Relaxed structures: ZrO2

Films of ZrO2 with (001) faces were cut to different thicknesses. Each has the bulk's composition, and bare surfaces. The in-plane lattice was held at the bulk's, and all atoms relaxed.

The (001) surface of ZrO2 (P21/c), 5.3 Å film, relaxed in PBE (Quantum ESPRESSO):
12
Lattice="5.1936 0 0 0 5.2476 0 0 0 18.0466" pbc="T T F"
O 0.069 0.912 6.765
O 2.665 3.536 6.765
Zr 1.326 2.189 7.613
Zr 3.923 4.812 7.613
O 2.819 1.072 8.408
O 0.222 3.696 8.408
O 0.68 1.552 9.638
O 3.277 4.175 9.638
Zr 2.174 0.435 10.434
Zr 4.771 3.059 10.434
O 3.431 1.712 11.281
O 0.834 4.336 11.281

The (001) surface of ZrO2 (P21/c), 8.0 Å film, relaxed in PBE (Quantum ESPRESSO):
18
Lattice="5.1936 0 0 0 5.2476 0 0 0 20.6984" pbc="T T F"
O 0.009 1.017 6.693
O 2.606 3.64 6.693
Zr 1.259 2.287 7.554
Zr 3.856 4.911 7.554
O 2.755 1.172 8.377
O 0.158 3.796 8.377
O 0.509 1.536 9.504
O 3.106 4.16 9.504
Zr 1.976 0.428 10.349
Zr 4.572 3.052 10.349
O 3.442 1.536 11.194
O 0.845 4.16 11.194
O 1.196 1.172 12.321
O 3.793 3.796 12.321
Zr 2.692 2.287 13.144
Zr 0.095 4.911 13.144
O 3.942 1.017 14.005
O 1.345 3.64 14.005

The (001) surface of ZrO2 (P21/c), 10.6 Å film, relaxed in PBE (Quantum ESPRESSO):
24
Lattice="5.1936 0 0 0 5.2476 0 0 0 23.3503" pbc="T T F"
O 5.159 0.855 6.647
O 2.562 3.478 6.646
Zr 1.213 2.125 7.509
Zr 3.809 4.748 7.509
O 2.714 1.016 8.339
O 0.117 3.64 8.339
O 0.464 1.38 9.446
O 3.059 4.002 9.445
Zr 1.945 0.29 10.307
Zr 4.541 2.913 10.306
O 3.382 1.424 11.186
O 0.784 4.048 11.185
O 1.021 1.199 12.165
O 3.617 3.823 12.164
Zr 2.458 2.334 13.044
Zr 5.054 4.958 13.044
O 3.94 1.245 13.905
O 1.342 3.868 13.904
O 1.689 1.608 15.011
O 4.285 4.231 15.011
Zr 3.19 0.499 15.841
Zr 0.593 3.123 15.841
O 4.438 1.769 16.704
O 1.84 4.393 16.704
